Crystal record: LiNa2CuO2 (I4/mmm)

LiNa2CuO2 was derived from KNa2CuO2 (I4mm) by replacing K by Li.

We optimised the atoms and lattice with plane-wave PBEsol in VASP, keeping the symmetry. We then ran the hybrid HSE06 (VASP) and local-orbital LDA+U (SIESTA; U = 5 eV on Cu 3d) on the result.

Computing times, on virtual CPUs of a shared AMD EPYC server
Method | k-points | One run
PBEsol (VASP) | 6×6×6 | not given
LDA+U (SIESTA) | 6×6×6 | 67 s on 2 CPUs
r2SCAN (VASP) | 6×6×6 | not given
TASK (VASP) | 6×6×6 | not given
r2SCANh (VASP) | 4×4×4 | not given
HSE06 (VASP) | 4×4×4 | not given
HSE06+BSE (VASP) | 7×7×7 | not given
One run is the wall time to compute the 6-atom cell from scratch, at fixed geometry with those k-points, plus any analysis of its bands, orbitals and charges, which differs between methods. The time of a method with +BSE in its name includes its semilocal bands and screening, but not the run whose gap it borrows.

The cell's proportions changed by 63% as it relaxed. For the thermal conductivity, force constants were fitted to randomly displaced supercells, with k-meshes of their own, for the phonons' Boltzmann equation with three-phonon, four-phonon and isotope scattering. The crystal is perfect, ordered and at its 0 K volume, and conduction and scattering by electrons are left out. With PBEsol, half of about 90 measured crystals came within a fifth and nine in ten within a factor of 1.7, not counting the softest and most anharmonic, for which no value is given. Heat that tunnels between modes is added, by Wigner's formula. A random alloy can conduct several times less than an ordered one, and tens of times less if its masses differ widely. A learned potential lacks long-range dipole forces, and is typically 10 to 25% from DFT.

The crystal is tetragonal, I4/mmm (No. 139), with a = 4.837 Å, c = 7.138 Å. Its sites are O 4e (0, 0, 0.250); Na 4d (0, 1/2, 1/4); Li 2a (0, 0, 0); Cu 2b (0, 0, 1/2).

At 0 K, PBEsol finds no imaginary vibration at the zone centre.

Property | Method and value
Band gap (eV) | PBEsol gives 1.68, HSE06 gives 3.34, LDA+U gives 1.91
Formation energy (eV/atom) | PBEsol gives −1.217
Volume per atom (Å³) | PBEsol gives 13.92
Mean lattice thermal conductivity at 300 K (W/(m K)) | PBEsol gives 7.39

In PBEsol the gap is indirect; the valence edge is mainly O p and Cu d. Excitons were added by the Bethe-Salpeter equation (HSE06+BSE, in VASP), on r2SCAN bands moved rigidly to the gap of HSE06. In tests, such excitons' binding energies lay 10 to 90% above those of published calculations. The ions are held still. In a polar crystal their screening weakens the real binding, at times severalfold if it is well under 1 eV. HSE06's gap is often 1 to 3 eV too narrow in a wide-gap crystal, and about 1 eV in a thin film, which puts the excitons too low by as much, and an index up to 15% too high. In HSE06+BSE, the lowest direct exciton's binding energy is 1.43 eV and the lowest bright exciton's energy is 2.92 eV. The binding energy counts from the smallest direct gap, and that exciton is dark or weak.